NaSrTlCl6 (P312)

NaSrTlCl6 was modelled from CsPbTlCl6 (P312) by replacing Pb by Sr, then replacing Cs by Na.

The geometry is from r2SCAN (our DFT code, 500 eV cutoff) under symmetry constraints. Single-point runs followed with the hybrid HSE06 (VASP). Values from PBEsol (our DFT code) follow a separate relaxation.

Computing times, on virtual CPUs of a shared Intel Xeon server
Method | k-points | One run
r2SCAN (our DFT code) | 4×4×4 | 53 s on 1 CPU
PBEsol (our DFT code) | 4×4×4 | 36 s on 1 CPU
mTASK (VASP) | 4×4×4 | not given
HSE06 (VASP) | 2×2×2 | not given
HISS (our DFT code) | 2×2×2 | 50 s on 1 CPU
HSE06+BSE (VASP) | 4×4×3 | not given
One run is the wall time to compute the 9-atom cell from scratch, at fixed geometry with those k-points, plus any analysis of its bands, orbitals and charges, which differs between methods. The time of a method with +BSE in its name includes its semilocal bands and screening, but not the run whose gap it borrows.

Spin-orbit coupling is left out of the properties listed below, though the crystal holds Tl.

The crystal is trigonal (P312). Its primitive cell in fractional coordinates:
a, b, c = 7.025, 7.025, 6.148 Å; α, β, γ = 90°, 90°, 120°
Cl 0.0294 0.3593 0.2557
Cl 0.6407 0.6701 0.2557
Cl 0.3299 0.9706 0.2557
Cl 0.6407 0.9706 0.7443
Cl 0.3299 0.3593 0.7443
Cl 0.0294 0.6701 0.7443
Na 0 0 0
Tl 0.3333 0.6667 0.5
Sr 0.6667 0.3333 0.5

Na has 6 Cl at 2.89 Å; Sr has 6 Cl at 2.88 Å; Tl has 6 Cl at 2.62 Å.

Property | Method and value
Band gap (eV) | r2SCAN gives 2.55, HSE06 gives 3.41, PBEsol gives 2.18
Formation energy (eV/atom) | r2SCAN gives −1.773, PBEsol gives −1.565
Volume per atom (Å³) | r2SCAN gives 29.19, PBEsol gives 28.83
Bulk modulus (GPa) | PBEsol gives 17
Harmonic-mean electron mass (m_e) | r2SCAN gives 0.701, PBEsol gives 0.620
Mean electronic permittivity | r2SCAN gives 2.92, PBEsol gives 3.12

In r2SCAN the gap is direct; the valence edge is mainly Cl p; the conduction edge is mainly Cl p and Tl s. mTASK in the program VASP disagrees on the harmonic-mean electron mass, giving 1.414 m_e. r2SCAN+D4 in our DFT code has no result, as its dispersion term jumps near this geometry. Excitons were added by the Bethe-Salpeter equation (HSE06+BSE, in VASP), on r2SCAN bands moved rigidly to the gap of HSE06. In tests, such excitons' binding energies lay 10 to 90% above those of published calculations. The ions are held still. In a polar crystal their screening weakens the real binding, at times severalfold if it is well under 1 eV. HSE06's gap is often 1 to 3 eV too narrow in a wide-gap crystal, and about 1 eV in a thin film, which puts the excitons too low by as much, and an index up to 15% too high. In HSE06+BSE, the lowest direct exciton's binding energy is 1.46 eV and the lowest bright exciton's energy is 2.27 eV. The binding energy counts from the smallest direct gap, and that exciton is dark or weak.

At 0 K, r2SCAN finds a vibration that is very soft or unstable.